Relaxed structures: TlBiS2

In TlBiS2, a fraction x of the Tl atoms was replaced by K. Every composition used one cell of 12 atoms with 3 of these sites, and the atoms and the lattice relaxed.

KTl2Bi3S6 (C2/m), relaxed in LDA (SIESTA):
{"group": "C2/m", "cell": {"a": 7.067, "b": 12.24, "c": 7.543, "beta": 108.19}, "sites": [["Bi", "2b", 0, 0.5, 0], ["Bi", "4g", 0, 0.1663, 0], ["K", "2c", 0, 0, 0.5], ["S", "4i", 0.2391, 0, 0.219], ["S", "8j", 0.2406, 0.3335, 0.2209], ["Tl", "4h", 0, 0.3331, 0.5]]}
